Relaxed structures: YAu2Si2

In YAu2Si2, one Si atom in 10 was replaced by Al, Ge or In. All runs used one cell of 25 atoms, in which the atoms and the lattice relaxed.

YAu2Si2 (I4/mmm), relaxed in r2SCAN:
{"group": "I4/mmm", "cell": {"a": 4.258, "c": 10.146}, "sites": [["Au", "4d", 0, 0.5, 0.25], ["Si", "4e", 0, 0, 0.387], ["Y", "2a", 0, 0, 0]]}

YAu2Si2 (I4/mmm), relaxed in PBEsol:
{"group": "I4/mmm", "cell": {"a": 4.225, "c": 10.102}, "sites": [["Au", "4d", 0, 0.5, 0.25], ["Si", "4e", 0, 0, 0.3867], ["Y", "2a", 0, 0, 0]]}

YAu2Si2 (I4/mmm), relaxed in r2SCAN+SOC:
{"group": "I4/mmm", "cell": {"a": 4.26, "c": 10.087}, "sites": [["Au", "4d", 0, 0.5, 0.25], ["Si", "4e", 0, 0, 0.3863], ["Y", "2a", 0, 0, 0]]}

YAu2Si2 (I4/mmm), relaxed in HSE12:
{"group": "I4/mmm", "cell": {"a": 4.237, "c": 10.186}, "sites": [["Au", "4d", 0, 0.5, 0.25], ["Si", "4e", 0, 0, 0.3878], ["Y", "2a", 0, 0, 0]]}

YAu2Si2 (I4/mmm), relaxed in HSE06:
{"group": "I4/mmm", "cell": {"a": 4.245, "c": 10.18}, "sites": [["Au", "4d", 0, 0.5, 0.25], ["Si", "4e", 0, 0, 0.3875], ["Y", "2a", 0, 0, 0]]}

Al substituting for Si in YAu2Si2 (I4/mmm), 1 in 10, relaxed in r2SCAN:
{"group": "I4", "cell": {"a": 9.526, "c": 10.19}, "sites": [["Al", "2a", 0, 0, 0.1793], ["Au", "4b", 0, 0.5, 0.0501], ["Au", "8c", 0.0997, 0.8006, 0.5531], ["Au", "8c", 0.1014, 0.7964, 0.0469], ["Si", "2a", 0, 0, 0.413], ["Si", "8c", 0.1007, 0.3008, 0.6884], ["Si", "8c", 0.101, 0.3007, 0.9135], ["Y", "2a", 0, 0, 0.8025], ["Y", "8c", 0.0996, 0.3, 0.2995]]}

Al substituting for Si in YAu2Si2 (I4/mmm), 1 in 10, relaxed in PBEsol:
{"group": "I4", "cell": {"a": 9.448, "c": 10.155}, "sites": [["Al", "2a", 0, 0, 0.1801], ["Au", "4b", 0, 0.5, 0.0504], ["Au", "8c", 0.0995, 0.8005, 0.553], ["Au", "8c", 0.1013, 0.7966, 0.0464], ["Si", "2a", 0, 0, 0.4136], ["Si", "8c", 0.1011, 0.3009, 0.6881], ["Si", "8c", 0.1012, 0.3009, 0.9136], ["Y", "2a", 0, 0, 0.802], ["Y", "8c", 0.0997, 0.3007, 0.2997]]}

Al substituting for Si in YAu2Si2 (I4/mmm), 1 in 10, relaxed in HSE12:
{"group": "I4", "cell": {"a": 9.466, "c": 10.26}, "sites": [["Al", "2a", 0, 0, 0.1811], ["Au", "4b", 0, 0.5, 0.0503], ["Au", "8c", 0.0991, 0.8003, 0.5532], ["Au", "8c", 0.1012, 0.7969, 0.0464], ["Si", "2a", 0, 0, 0.4119], ["Si", "8c", 0.1008, 0.3008, 0.9122], ["Si", "8c", 0.1018, 0.301, 0.6894], ["Y", "2a", 0, 0, 0.8018], ["Y", "8c", 0.0998, 0.3005, 0.2999]]}

Al substituting for Si in YAu2Si2 (I4/mmm), 1 in 10, relaxed in HSE06:
{"group": "I4", "cell": {"a": 9.493, "c": 10.235}, "sites": [["Al", "2a", 0, 0, 0.1805], ["Au", "4b", 0, 0.5, 0.0503], ["Au", "8c", 0.0992, 0.8004, 0.5532], ["Au", "8c", 0.1013, 0.7968, 0.0465], ["Si", "2a", 0, 0, 0.4124], ["Si", "8c", 0.1009, 0.3008, 0.9128], ["Si", "8c", 0.1014, 0.3009, 0.6889], ["Y", "2a", 0, 0, 0.802], ["Y", "8c", 0.0997, 0.3004, 0.2998]]}

Ge substituting for Si in YAu2Si2 (I4/mmm), 1 in 10, relaxed in r2SCAN:
{"group": "I4", "cell": {"a": 9.539, "c": 10.181}, "sites": [["Au", "4b", 0, 0.5, 0.0519], ["Au", "8c", 0.0998, 0.7985, 0.5529], ["Au", "8c", 0.1026, 0.7956, 0.0428], ["Ge", "2a", 0, 0, 0.1899], ["Si", "2a", 0, 0, 0.4206], ["Si", "8c", 0.1003, 0.3013, 0.9129], ["Si", "8c", 0.1006, 0.3005, 0.6878], ["Y", "2a", 0, 0, 0.8], ["Y", "8c", 0.0993, 0.2997, 0.3001]]}

Ge substituting for Si in YAu2Si2 (I4/mmm), 1 in 10, relaxed in PBEsol:
{"group": "I4", "cell": {"a": 9.465, "c": 10.135}, "sites": [["Au", "4b", 0, 0.5, 0.0515], ["Au", "8c", 0.1, 0.7984, 0.5526], ["Au", "8c", 0.1022, 0.7964, 0.0435], ["Ge", "2a", 0, 0, 0.1898], ["Si", "2a", 0, 0, 0.4211], ["Si", "8c", 0.1003, 0.3013, 0.9131], ["Si", "8c", 0.1009, 0.3006, 0.6872], ["Y", "2a", 0, 0, 0.7997], ["Y", "8c", 0.0994, 0.3, 0.3001]]}

Ge substituting for Si in YAu2Si2 (I4/mmm), 1 in 10, relaxed in HSE12:
{"group": "I4", "cell": {"a": 9.494, "c": 10.219}, "sites": [["Au", "4b", 0, 0.5, 0.0516], ["Au", "8c", 0.1, 0.7987, 0.5525], ["Au", "8c", 0.1022, 0.7961, 0.0439], ["Ge", "2a", 0, 0, 0.1901], ["Si", "2a", 0, 0, 0.4192], ["Si", "8c", 0.1004, 0.3005, 0.6884], ["Si", "8c", 0.1004, 0.3012, 0.912], ["Y", "2a", 0, 0, 0.7999], ["Y", "8c", 0.0997, 0.2999, 0.3002]]}

Ge substituting for Si in YAu2Si2 (I4/mmm), 1 in 10, relaxed in HSE06:
{"group": "I4", "cell": {"a": 9.512, "c": 10.213}, "sites": [["Au", "4b", 0, 0.5, 0.0517], ["Au", "8c", 0.1, 0.7987, 0.5526], ["Au", "8c", 0.1023, 0.796, 0.0436], ["Ge", "2a", 0, 0, 0.1899], ["Si", "2a", 0, 0, 0.4197], ["Si", "8c", 0.1004, 0.3012, 0.9123], ["Si", "8c", 0.1005, 0.3005, 0.6881], ["Y", "2a", 0, 0, 0.8], ["Y", "8c", 0.0996, 0.2999, 0.3002]]}

In substituting for Si in YAu2Si2 (I4/mmm), 1 in 10, relaxed in r2SCAN:
{"group": "I4", "cell": {"a": 9.595, "c": 10.238}, "sites": [["Au", "4b", 0, 0.5, 0.0535], ["Au", "8c", 0.0997, 0.7982, 0.558], ["Au", "8c", 0.1066, 0.7855, 0.0351], ["In", "2a", 0, 0, 0.1801], ["Si", "2a", 0, 0, 0.4265], ["Si", "8c", 0.1007, 0.3009, 0.6894], ["Si", "8c", 0.1022, 0.3026, 0.9136], ["Y", "2a", 0, 0, 0.8046], ["Y", "8c", 0.0988, 0.3022, 0.2994]]}

In substituting for Si in YAu2Si2 (I4/mmm), 1 in 10, relaxed in PBEsol:
{"group": "I4", "cell": {"a": 9.509, "c": 10.208}, "sites": [["Au", "4b", 0, 0.5, 0.0531], ["Au", "8c", 0.0997, 0.7979, 0.5578], ["Au", "8c", 0.1058, 0.7868, 0.0351], ["In", "2a", 0, 0, 0.1824], ["Si", "2a", 0, 0, 0.4275], ["Si", "8c", 0.1015, 0.3012, 0.6889], ["Si", "8c", 0.1025, 0.3031, 0.9134], ["Y", "2a", 0, 0, 0.8038], ["Y", "8c", 0.099, 0.3027, 0.2997]]}

In substituting for Si in YAu2Si2 (I4/mmm), 1 in 10, relaxed in r2SCAN+SOC:
{"group": "I4", "cell": {"a": 9.598, "c": 10.179}, "sites": [["Au", "4b", 0, 0.5, 0.0534], ["Au", "8c", 0.1001, 0.7983, 0.5577], ["Au", "8c", 0.1072, 0.7839, 0.0354], ["In", "2a", 0, 0, 0.1783], ["Si", "2a", 0, 0, 0.4267], ["Si", "8c", 0.0997, 0.3004, 0.689], ["Si", "8c", 0.1021, 0.3022, 0.9145], ["Y", "2a", 0, 0, 0.8053], ["Y", "8c", 0.0987, 0.3016, 0.299]]}

In substituting for Si in YAu2Si2 (I4/mmm), 1 in 10, relaxed in HSE12:
{"group": "I4", "cell": {"a": 9.538, "c": 10.299}, "sites": [["Au", "4b", 0, 0.5, 0.0533], ["Au", "8c", 0.0994, 0.798, 0.5577], ["Au", "8c", 0.106, 0.7866, 0.0355], ["In", "2a", 0, 0, 0.182], ["Si", "2a", 0, 0, 0.4251], ["Si", "8c", 0.1016, 0.3012, 0.6901], ["Si", "8c", 0.1022, 0.3026, 0.9123], ["Y", "2a", 0, 0, 0.8037], ["Y", "8c", 0.0996, 0.3023, 0.3]]}

In substituting for Si in YAu2Si2 (I4/mmm), 1 in 10, relaxed in HSE06:
{"group": "I4", "cell": {"a": 9.563, "c": 10.279}, "sites": [["Au", "4b", 0, 0.5, 0.0532], ["Au", "8c", 0.0996, 0.7981, 0.5578], ["Au", "8c", 0.1061, 0.7864, 0.0354], ["In", "2a", 0, 0, 0.1816], ["Si", "2a", 0, 0, 0.4259], ["Si", "8c", 0.1013, 0.3012, 0.6897], ["Si", "8c", 0.1022, 0.3027, 0.9128], ["Y", "2a", 0, 0, 0.8039], ["Y", "8c", 0.0994, 0.3023, 0.2999]]}
